Relaxed structures: Hg4SeTe2S

The Se and Te atoms of Hg4SeTe2S were arranged in different patterns on the sites that they share. All patterns used one cell of 16 atoms with 6 of these sites, and the atoms and the lattice relaxed.

Hg4SeTe2S (Pm), Pm order with 46% unlike pairs, relaxed in PBEsol (Quantum ESPRESSO):
{"group": "Pm", "cell": {"a": 6.255, "b": 4.426, "c": 8.875, "beta": 90.09}, "sites": [["Hg", "1a", 0.0251, 0, 0.4787], ["Hg", "1a", 0.9878, 0, 0.0123], ["Hg", "1b", 0.4642, 0.5, 0.2447], ["Hg", "1b", 0.526, 0.5, 0.7638], ["S", "1a", 0.2492, 0, 0.2394], ["Se", "1b", 0.7486, 0.5, 0.0163], ["Te", "1a", 0.2497, 0, 0.7543], ["Te", "1b", 0.7495, 0.5, 0.4905]]}

Hg4SeTe2S (Pm), Pm order with 62% unlike pairs, relaxed in PBEsol (Quantum ESPRESSO):
{"group": "Pm", "cell": {"a": 6.254, "b": 4.437, "c": 8.892, "beta": 90.04}, "sites": [["Hg", "1a", 0.0227, 0, 0.0087], ["Hg", "1a", 0.0228, 0, 0.4898], ["Hg", "1b", 0.4696, 0.5, 0.2507], ["Hg", "1b", 0.4857, 0.5, 0.7505], ["S", "1a", 0.2525, 0, 0.2497], ["Se", "1a", 0.247, 0, 0.7496], ["Te", "1b", 0.7498, 0.5, 0.0043], ["Te", "1b", 0.7499, 0.5, 0.4968]]}
